Trigonal AuPd2AgSn2 from first principles

AuPd2AgSn2 was built from AuPd2InSn2 (P-3m1; itself made from Pd3AuSn2 by substitution) by replacing In by Ag.

Method
The geometry is from PBEsol (420 eV cutoff) under symmetry constraints. Values from the machine-learned potential PET-MAD-S 1.6 follow a separate relaxation.

Computing times, on virtual CPUs of a shared Intel Xeon (Granite Rapids) server
Method | k-points | One run
PBEsol | 10×10×6 | 59 s on 1 CPU
r2SCAN | 10×10×6 | 82 s on 1 CPU
PET-MAD-S 1.6 | n/a | under 1 s on 1 CPU
One run is the wall time to compute the 6-atom cell from scratch, at fixed geometry with those k-points, plus any analysis of its bands, orbitals and charges, which differs between methods.

The plasma energy is the unscreened one, from the bands' slopes on the Fermi surface, which was sampled on a fine grid of its own, and not on the k-mesh. It is not the plasmon's energy, which is shifted by transitions between bands. Among metals that have been measured, Drude fits to optical data mostly come within 10% of such values for simple and noble metals. They are up to about 40% lower for transition metals and their compounds, and lower still for strongly correlated ones. The mean over directions is a root mean square. Spin-orbit coupling can matter with Au: in tests on metals with 5d elements, it lowered the plasma energy by 5% typically and 17% at most. The product ρλ of resistivity and mean free path follows from the Fermi surface alone, which was sampled on a fine grid of its own, and not on the k-mesh. It assumes one mean free path λ for all electrons, and gives neither ρ nor λ by itself. The smaller it is, the less resistivity a thin film's or wire's surfaces add. As a guide to real films it is rough: among metals that have been measured, fits to resistivity against thickness match it for some, and are larger for most, at times tenfold. The mean over directions is a harmonic one, and can be far from the value in any one direction: here the values in the basal plane and along c differ by a factor of up to 1.7. Spin-orbit coupling can matter with Au: in tests on W and Pt, it raised ρλ by 10 to 25%.

Structure
Trigonal, P-3m1 (No. 164), with a = 4.647 Å, c = 5.647 Å
Pd 2d (2/3, 1/3, 0.259)
Ag 1a (0, 0, 0)
Sn 2d (1/3, 2/3, 0.245)
Au 1b (0, 0, 1/2)

Properties
Formation energy (eV/atom): PBEsol gives −0.315, PET-MAD-S 1.6 gives −0.224
Volume per atom (Å³): PBEsol gives 17.60, PET-MAD-S 1.6 gives 18.22
Drude plasma energy (mean over directions), in eV: PBEsol gives 5.98
Resistivity times mean free path, ρλ (mean over directions), in 10⁻¹⁶ Ω m²: PBEsol gives 14.2

It has no band gap in PBEsol.

Stability
At 0 K, PBEsol finds no imaginary vibration in a supercell of 108 atoms, though PET-MAD-S 1.6 finds almost no stiffness against one strain.